Relaxed structures: Ge2Si

Biaxial strain was applied to Ge2Si in the (110) plane. Positive strain is tensile. Indices refer to the conventional cell of the ordered crystal (I-4m2). On the cubic axes of the simpler crystal in which Si and Ge aren't told apart, (110) is of the type {100}. The atoms and the rest of the lattice relaxed, so that the only stress is the imposed one.

Ge2Si (I-4m2), relaxed in rev-vdW-DF2 (CP2K):
{"group": "I-4m2", "cell": {"a": 4.008, "c": 16.936}, "sites": [["Ge", "2a", 0, 0, 0], ["Ge", "2c", 0, 0.5, 0.25], ["Ge", "4f", 0, 0.5, 0.5862], ["Si", "4e", 0, 0, 0.3321]]}

Ge2Si (I-4m2), -2% biaxial strain in the (110) plane, relaxed in r2SCAN (VASP):
{"group": "F222", "cell": {"a": 5.48, "b": 5.67, "c": 16.382}, "sites": [["Ge", "4b", 0, 0, 0.5], ["Ge", "4c", 0.25, 0.25, 0.25], ["Ge", "8h", 0.25, 0.25, 0.5858], ["Si", "8g", 0, 0, 0.1677]]}

Ge2Si (I-4m2), -2% biaxial strain in the (110) plane, relaxed in PBEsol (GPAW):
{"group": "F222", "cell": {"a": 5.495, "b": 5.693, "c": 16.409}, "sites": [["Ge", "4b", 0, 0, 0.5], ["Ge", "4c", 0.25, 0.25, 0.25], ["Ge", "8h", 0.25, 0.25, 0.5858], ["Si", "8g", 0, 0, 0.1677]]}

Ge2Si (I-4m2), -2% biaxial strain in the (110) plane, relaxed in LDA (VASP):
{"group": "F222", "cell": {"a": 5.465, "b": 5.663, "c": 16.32}, "sites": [["Ge", "4a", 0, 0, 0], ["Ge", "4d", 0.25, 0.25, 0.75], ["Ge", "8h", 0.25, 0.25, 0.0859], ["Si", "8g", 0, 0, 0.3323]]}

Ge2Si (I-4m2), -2% biaxial strain in the (110) plane, relaxed in rev-vdW-DF2 (CP2K):
{"group": "F222", "cell": {"a": 5.554, "b": 5.746, "c": 16.597}, "sites": [["Ge", "4b", 0, 0, 0.5], ["Ge", "4c", 0.25, 0.25, 0.25], ["Ge", "8h", 0.25, 0.25, 0.5862], ["Si", "8g", 0, 0, 0.1679]]}

Ge2Si (I-4m2), -1% biaxial strain in the (110) plane, relaxed in r2SCAN (VASP):
{"group": "F222", "cell": {"a": 5.535, "b": 5.631, "c": 16.549}, "sites": [["Ge", "4a", 0, 0, 0], ["Ge", "4d", 0.25, 0.25, 0.75], ["Ge", "8h", 0.25, 0.25, 0.0858], ["Si", "8g", 0, 0, 0.3323]]}

Ge2Si (I-4m2), -1% biaxial strain in the (110) plane, relaxed in PBEsol (GPAW):
{"group": "F222", "cell": {"a": 5.551, "b": 5.65, "c": 16.577}, "sites": [["Ge", "4a", 0, 0, 0], ["Ge", "4d", 0.25, 0.25, 0.75], ["Ge", "8h", 0.25, 0.25, 0.0858], ["Si", "8g", 0, 0, 0.3323]]}

Ge2Si (I-4m2), -1% biaxial strain in the (110) plane, relaxed in LDA (VASP):
{"group": "F222", "cell": {"a": 5.521, "b": 5.62, "c": 16.487}, "sites": [["Ge", "4a", 0, 0, 0], ["Ge", "4d", 0.25, 0.25, 0.75], ["Ge", "8h", 0.25, 0.25, 0.0858], ["Si", "8g", 0, 0, 0.3323]]}

Ge2Si (I-4m2), -1% biaxial strain in the (110) plane, relaxed in rev-vdW-DF2 (CP2K):
{"group": "F222", "cell": {"a": 5.611, "b": 5.707, "c": 16.766}, "sites": [["Ge", "4a", 0, 0, 0], ["Ge", "4d", 0.25, 0.25, 0.75], ["Ge", "8h", 0.25, 0.25, 0.0862], ["Si", "8g", 0, 0, 0.3321]]}

Ge2Si (I-4m2), +1% biaxial strain in the (110) plane, relaxed in r2SCAN (VASP):
{"group": "F222", "cell": {"a": 5.553, "b": 5.647, "c": 16.883}, "sites": [["Ge", "4a", 0, 0, 0], ["Ge", "4d", 0.25, 0.25, 0.75], ["Ge", "8g", 0, 0, 0.3358], ["Si", "8h", 0.25, 0.25, 0.0823]]}

Ge2Si (I-4m2), +1% biaxial strain in the (110) plane, relaxed in PBEsol (GPAW):
{"group": "F222", "cell": {"a": 5.564, "b": 5.663, "c": 16.912}, "sites": [["Ge", "4a", 0, 0, 0], ["Ge", "4c", 0.25, 0.25, 0.25], ["Ge", "8h", 0.25, 0.25, 0.5857], ["Si", "8g", 0, 0, 0.3323]]}

Ge2Si (I-4m2), +1% biaxial strain in the (110) plane, relaxed in LDA (VASP):
{"group": "F222", "cell": {"a": 5.533, "b": 5.633, "c": 16.82}, "sites": [["Ge", "4a", 0, 0, 0], ["Ge", "4d", 0.25, 0.25, 0.75], ["Ge", "8g", 0, 0, 0.3358], ["Si", "8h", 0.25, 0.25, 0.0823]]}

Ge2Si (I-4m2), +1% biaxial strain in the (110) plane, relaxed in rev-vdW-DF2 (CP2K):
{"group": "F222", "cell": {"a": 5.628, "b": 5.724, "c": 17.105}, "sites": [["Ge", "4b", 0, 0, 0.5], ["Ge", "4c", 0.25, 0.25, 0.25], ["Ge", "8g", 0, 0, 0.1638], ["Si", "8h", 0.25, 0.25, 0.5821]]}

Ge2Si (I-4m2), +2% biaxial strain in the (110) plane, relaxed in r2SCAN (VASP):
{"group": "F222", "cell": {"a": 5.513, "b": 5.703, "c": 17.05}, "sites": [["Ge", "4a", 0, 0, 0], ["Ge", "4c", 0.25, 0.25, 0.25], ["Ge", "8h", 0.25, 0.25, 0.5858], ["Si", "8g", 0, 0, 0.3323]]}

Ge2Si (I-4m2), +2% biaxial strain in the (110) plane, relaxed in PBEsol (GPAW):
{"group": "F222", "cell": {"a": 5.52, "b": 5.719, "c": 17.079}, "sites": [["Ge", "4a", 0, 0, 0], ["Ge", "4c", 0.25, 0.25, 0.25], ["Ge", "8h", 0.25, 0.25, 0.5857], ["Si", "8g", 0, 0, 0.3323]]}

Ge2Si (I-4m2), +2% biaxial strain in the (110) plane, relaxed in LDA (VASP):
{"group": "F222", "cell": {"a": 5.489, "b": 5.688, "c": 16.987}, "sites": [["Ge", "4a", 0, 0, 0], ["Ge", "4c", 0.25, 0.25, 0.25], ["Ge", "8h", 0.25, 0.25, 0.5858], ["Si", "8g", 0, 0, 0.3323]]}

Ge2Si (I-4m2), +2% biaxial strain in the (110) plane, relaxed in rev-vdW-DF2 (CP2K):
{"group": "F222", "cell": {"a": 5.588, "b": 5.781, "c": 17.275}, "sites": [["Ge", "4a", 0, 0, 0], ["Ge", "4c", 0.25, 0.25, 0.25], ["Ge", "8h", 0.25, 0.25, 0.5862], ["Si", "8g", 0, 0, 0.3321]]}

Ge2Si (I-4m2), +2% biaxial strain in the (110) plane, other dimensions held, relaxed in r2SCAN (VASP):
{"group": "F222", "cell": {"a": 5.591, "b": 5.703, "c": 17.05}, "sites": [["Ge", "4a", 0, 0, 0], ["Ge", "4c", 0.25, 0.25, 0.25], ["Ge", "8h", 0.25, 0.25, 0.5858], ["Si", "8g", 0, 0, 0.3323]]}

Ge2Si (I-4m2), +2% biaxial strain in the (110) plane, other dimensions held, relaxed in PBEsol (GPAW):
{"group": "F222", "cell": {"a": 5.607, "b": 5.719, "c": 17.079}, "sites": [["Ge", "4a", 0, 0, 0], ["Ge", "4c", 0.25, 0.25, 0.25], ["Ge", "8h", 0.25, 0.25, 0.5857], ["Si", "8g", 0, 0, 0.3323]]}

Ge2Si (I-4m2), +2% biaxial strain in the (110) plane, other dimensions held, relaxed in LDA (VASP):
{"group": "F222", "cell": {"a": 5.577, "b": 5.688, "c": 16.987}, "sites": [["Ge", "4a", 0, 0, 0], ["Ge", "4c", 0.25, 0.25, 0.25], ["Ge", "8h", 0.25, 0.25, 0.5858], ["Si", "8g", 0, 0, 0.3323]]}

Ge2Si (I-4m2), +2% biaxial strain in the (110) plane, other dimensions held, relaxed in rev-vdW-DF2 (CP2K):
{"group": "F222", "cell": {"a": 5.668, "b": 5.781, "c": 17.275}, "sites": [["Ge", "4a", 0, 0, 0], ["Ge", "4d", 0.25, 0.25, 0.75], ["Ge", "8g", 0, 0, 0.3362], ["Si", "8h", 0.25, 0.25, 0.0821]]}
